Monoclinic NiPd7Al8 from first principles

This crystal was modelled from AuAl (P21/m) by replacing 87.5% of the Au by Pd in an ordered pattern, then replacing Au by Ni.

The geometry is from r2SCAN (VASP, 450 eV cutoff) under symmetry constraints. Single-point runs followed with the hybrid HSE06 (VASP). Values from the machine-learned potential PET-OMat-S follow a separate relaxation.

Computing times, on virtual CPUs of a shared Intel Xeon server
Method | k-points | One run
r2SCAN (VASP) | 6×6×6 | 9.2 min on 16 CPUs
HSE06 (VASP) | 6×6×6 | 2.9 h on 16 CPUs
PET-OMat-S | n/a | under 1 s on 1 CPU
One run is the wall time to compute the 16-atom cell from scratch, at fixed geometry with those k-points, plus any analysis of its bands, orbitals and charges, which differs between methods. HSE06 (VASP) takes its exact exchange from every second k-point along each axis.

The properties listed below are for a state with no moment on Ni. HSE06 tends to make a metal's bands too wide and its moments too large, so a GGA is often nearer to measurement. The density of states is a broadened average over interpolated bands, and can be 20% or more from the value at the Fermi level itself.

The crystal is monoclinic (Cm). Its primitive cell in extended XYZ format, in Å:
16
Lattice="0 6.0476 0 0.0699 -3.0238 -6.0227 -6.5752 3.0238 -0.0987" pbc="T T T"
Al -2.865 2.227 -4.218
Al -2.865 -0.715 -4.218
Al -3.623 0.756 -1.946
Al -3.545 3.78 -1.913
Al -0.374 2.317 -1.107
Al -0.374 5.242 -1.107
Al -6.171 0.756 -4.99
Al -6.237 3.78 -5.005
Pd -5.266 2.288 -3.135
Pd -5.266 5.272 -3.135
Pd -1.232 0.756 -2.955
Pd -1.231 3.78 -2.994
Pd -4.541 2.283 -0.117
Pd -4.541 5.277 -0.117
Pd -1.958 3.78 -6.013
Ni -1.953 0.756 -6

Property | r2SCAN | HSE06 | PET-OMat-S
Formation energy (eV/atom) | −0.682 | n/a | −0.683
Volume per atom (Å³) | 14.97 | n/a | 15.30
Bulk modulus (GPa) | n/a | n/a | 119
Density of states within 0.4 eV of E_F (states/eV per atom) | 0.41 | 0.32 | n/a

It has no band gap in r2SCAN, and the states at the Fermi level are mainly Pd d and Pd p. It has none in HSE06 either. The force field EAM has no result, as it relaxes the crystal to another structure.

At 0 K, PET-OMat-S finds no imaginary vibration in a supercell of 64 atoms.